Relaxed structures: Si

In pure Si, one Si atom in 36 (site 1 of 3) was replaced by P, As or Sb. All runs used one cell of 36 atoms, in which the atoms and the lattice relaxed.

P substituting for Si (site 1 of 3) in Si (Cmcm), 1 in 36, relaxed in PBE (VASP):
36
Lattice="5.8413 5.3262 0.0161 -5.8413 5.3262 0.0161 0 0.0383 12.6567" pbc="T T T"
Si 0.006 2.589 0.696
Si -1.953 7.915 0.712
Si 1.947 7.909 0.689
Si 1.947 5.626 1.148
Si 0.005 0.298 1.167
Si -1.952 5.624 1.183
Si -3.894 4.545 1.999
Si 0.007 4.587 1.98
Si 3.887 4.587 1.98
Si 0.007 4.636 4.337
Si 3.888 4.636 4.337
Si -3.894 4.575 4.372
Si 0.001 0.319 5.17
Si -1.948 5.646 5.186
Si 1.947 5.656 5.243
Si 0.024 2.627 5.625
Si -1.971 7.953 5.641
P 1.947 7.933 5.707
Si -1.928 2.749 6.994
Si 1.947 2.75 7.03
Si -0.019 8.076 7.01
Si 1.947 5.038 7.533
Si -1.957 5.051 7.484
Si 0.01 10.377 7.5
Si -3.894 6.088 8.349
Si -0.005 6.087 8.335
Si 3.899 6.087 8.335
Si -3.894 6.104 10.708
Si -0.007 6.114 10.7
Si 3.901 6.114 10.7
Si -1.948 5.059 11.528
Si 1.947 5.058 11.5
Si 0.001 10.385 11.544
Si -1.938 2.769 11.988
Si 1.947 2.77 11.984
Si -0.009 8.096 12.004

As substituting for Si (site 1 of 3) in Si (Cmcm), 1 in 36, relaxed in PBE (VASP):
36
Lattice="5.851 5.3502 0.0046 -5.851 5.3502 0.0046 0 0.0109 12.6759" pbc="T T T"
Si 0.002 2.603 0.681
Si 1.95 7.948 0.678
Si -1.952 7.953 0.685
Si -0.002 0.307 1.152
Si -1.948 5.657 1.157
Si 1.95 5.655 1.15
Si -3.901 4.593 1.963
Si 0.002 4.602 1.969
Si 3.899 4.602 1.969
Si -0.009 4.61 4.329
Si 3.91 4.61 4.329
Si -3.901 4.677 4.325
Si -0.012 0.311 5.189
Si 1.95 5.584 5.221
Si -1.938 5.661 5.193
Si 0.015 2.617 5.638
Si -1.966 7.967 5.643
As 1.95 7.962 5.667
Si 1.95 2.741 7.031
Si -1.876 2.757 7.056
Si -0.074 8.108 7.061
Si 1.95 5.038 7.531
Si -1.955 5.064 7.495
Si 0.005 10.415 7.499
Si -3.901 6.102 8.346
Si -0.003 6.097 8.343
Si 3.903 6.097 8.343
Si -3.901 6.108 10.709
Si -0.002 6.111 10.708
Si 3.903 6.111 10.708
Si -1.951 5.054 11.526
Si 1.95 5.053 11.518
Si 0.001 10.404 11.531
Si -1.947 2.758 11.995
Si 1.95 2.757 11.994
Si -0.004 8.108 12

Sb substituting for Si (site 1 of 3) in Si (Cmcm), 1 in 36, relaxed in PBE (VASP):
36
Lattice="5.8746 5.3807 -0.0117 -5.8746 5.3807 -0.0117 0 -0.0278 12.6957" pbc="T T T"
Si -1.955 8.004 0.643
Si -0.003 2.624 0.655
Si 1.958 7.999 0.66
Si -0.012 0.324 1.131
Si -1.946 5.705 1.12
Si 1.958 5.693 1.152
Si -0.006 4.624 1.946
Si 3.922 4.624 1.946
Si -3.916 4.665 1.903
Si -3.916 4.848 4.249
Si -0.04 4.566 4.311
Si 3.956 4.566 4.311
Si -0.033 0.307 5.213
Si 1.958 5.442 5.192
Si -1.925 5.688 5.202
Sb 1.958 7.985 5.562
Si 0.008 2.605 5.668
Si -1.967 7.986 5.656
Si 1.958 2.729 7.036
Si -1.832 2.764 7.136
Si -0.126 8.144 7.125
Si 1.958 5.036 7.529
Si -1.961 5.079 7.508
Si 0.002 10.459 7.496
Si -3.916 6.115 8.345
Si 0 6.103 8.353
Si 3.917 6.103 8.353
Si -3.916 6.108 10.71
Si 0.005 6.102 10.718
Si 3.912 6.102 10.718
Si -1.958 5.043 11.516
Si 1.958 5.042 11.537
Si 0 10.423 11.504
Si -1.963 2.74 12.003
Si 1.958 2.737 12.003
Si 0.005 8.12 11.991
